Relaxed structures: Cs2SnCl6

The crystal structure of Cs2SnCl6 was changed from Fm-3m to P4/mnc or P21/c. The composition was held, and the atoms and the lattice relaxed within each structure's symmetry.

Cs2SnCl6 (I4/mmm), started as P4/mnc, relaxed in r2SCAN (VASP):
{"group": "I4/mmm", "cell": {"a": 7.396, "c": 10.452}, "sites": [["Cl", "4e", 0, 0, 0.2348], ["Cl", "8h", 0.2346, 0.2346, 0], ["Cs", "4d", 0, 0.5, 0.25], ["Sn", "2a", 0, 0, 0]]}
